Relaxed structures: Mo2S3Se

In Mo2S3Se at 1.5 GPa, every Mo atom was replaced by Nb, Sn or Re. Each began in the structure of Mo2S3Se, and the atoms and the lattice relaxed at 1.5 GPa within its symmetry.

Re2S3Se (P3m1), at 1.5 GPa, relaxed in r2SCAN+D3(BJ) (VASP):
{"group": "P3m1", "cell": {"a": 3.201, "c": 12.009}, "sites": [["Re", "1b", "1/3", "2/3", 0.2522], ["Re", "1c", "2/3", "1/3", 0.7404], ["S", "1b", "1/3", "2/3", 0.6184], ["S", "1c", "2/3", "1/3", 0.1256], ["S", "1c", "2/3", "1/3", 0.3764], ["Se", "1b", "1/3", "2/3", 0.887]]}

Re2S3Se (P3m1), at 1.5 GPa, relaxed in PBE+D3(BJ) (VASP):
{"group": "P3m1", "cell": {"a": 3.118, "c": 12.061}, "sites": [["Re", "1b", "1/3", "2/3", 0.2532], ["Re", "1c", "2/3", "1/3", 0.7387], ["S", "1b", "1/3", "2/3", 0.6124], ["S", "1c", "2/3", "1/3", 0.1206], ["S", "1c", "2/3", "1/3", 0.3831], ["Se", "1b", "1/3", "2/3", 0.8919]]}
